Relaxed structures: C

One point defect at a time was put into pure C: C vacancy (site 1 of 2); C vacancy (site 2 of 2); H interstitial. The perfect cell has 36 atoms. Its lattice was held, and the atoms relaxed.

C (C2/m), relaxed in rev-vdW-DF2 (VASP):
{"group": "C2/m", "cell": {"a": 4.271, "b": 2.466, "c": 6.931, "beta": 101.85}, "sites": [["C", "4i", 0.0815, 0, 0.2442], ["C", "4i", 0.2482, 0.5, 0.2443]]}

A neutral C vacancy (site 1 of 2) in C (C2/m), 36-atom cell, spin-polarized, relaxed in rev-vdW-DF2 (VASP):
35
Lattice="7.3968 0 0 -3.6984 6.4058 0 -3.6984 -0.7118 6.7836" pbc="T T T"
C 0 -0.127 1.664
C 2.466 -0.127 1.664
C 4.931 -0.127 1.664
C 0 1.296 1.66
C 2.466 1.295 1.659
C 4.931 1.296 1.66
C -1.233 2.007 1.655
C 1.233 2.007 1.658
C 3.699 2.007 1.658
C -1.233 3.43 1.658
C 1.233 3.43 1.659
C 3.699 3.43 1.659
C -2.466 4.143 1.661
C 0 4.143 1.661
C 2.466 4.143 1.663
C -2.466 5.566 1.665
C 0 5.566 1.665
C 2.466 5.566 1.664
C -2.458 0.131 5.123
C -0.008 0.131 5.123
C -2.485 1.549 5.103
C 0.019 1.549 5.103
C -3.66 2.294 5.082
C -1.233 2.275 5.109
C 1.195 2.294 5.082
C -3.717 3.684 5.119
C -1.233 3.694 5.123
C 1.251 3.684 5.119
C -4.931 4.416 5.124
C -2.462 4.404 5.13
C -0.004 4.404 5.13
C -4.931 5.83 5.124
C -2.465 5.85 5.145
C -0.001 5.85 5.145
C 2.466 0.089 5.195

A neutral C vacancy (site 2 of 2) in C (C2/m), 36-atom cell, spin-polarized, relaxed in rev-vdW-DF2 (VASP):
35
Lattice="7.3968 0 0 -3.6984 6.4058 0 -3.6984 -0.7118 6.7836" pbc="T T T"
C 0 -0.028 1.654
C 2.465 -0.028 1.657
C 4.931 -0.028 1.657
C 0 1.395 1.657
C 2.466 1.395 1.659
C 4.931 1.395 1.659
C -1.233 2.107 1.657
C 1.233 2.107 1.657
C 3.698 2.107 1.657
C -1.233 3.53 1.659
C 1.233 3.53 1.659
C 3.698 3.53 1.661
C -2.466 4.243 1.658
C 0 4.242 1.656
C 2.466 4.243 1.658
C -2.466 5.666 1.658
C 0 5.666 1.658
C 2.466 5.666 1.658
C -2.447 0.041 5.127
C 2.447 0.041 5.127
C -2.475 1.459 5.124
C 0 1.5 5.118
C 2.475 1.459 5.124
C -1.233 2.143 5.122
C 1.233 2.143 5.122
C -3.698 2.166 5.124
C -3.698 3.579 5.125
C -1.229 3.591 5.127
C 1.229 3.591 5.127
C -4.912 4.311 5.125
C -2.484 4.311 5.125
C 0 4.3 5.129
C -4.973 5.7 5.13
C -2.424 5.7 5.13
C 0 5.719 5.13

A neutral H interstitial in C (C2/m), 36-atom cell, spin-polarized, relaxed in rev-vdW-DF2 (VASP):
{"group": "C2/m", "cell": {"a": 12.812, "b": 7.397, "c": 8.857, "beta": 130.01}, "sites": [["C", "4i", 0.0078, 0, 0.7674], ["C", "4i", 0.0608, 0.5, 0.7611], ["C", "4i", 0.1053, 0, 0.2376], ["C", "4i", 0.1608, 0.5, 0.2375], ["C", "4i", 0.1717, 0.5, 0.7607], ["C", "4i", 0.2305, 0, 0.7676], ["C", "8j", 0.0057, 0.3333, 0.7622], ["C", "8j", 0.0635, 0.1669, 0.7675], ["C", "8j", 0.1057, 0.3333, 0.2385], ["C", "8j", 0.1614, 0.1667, 0.2389], ["C", "8j", 0.1747, 0.1669, 0.7673], ["C", "8j", 0.2279, 0.3333, 0.7621], ["H", "2c", 0, 0, 0.5]]}
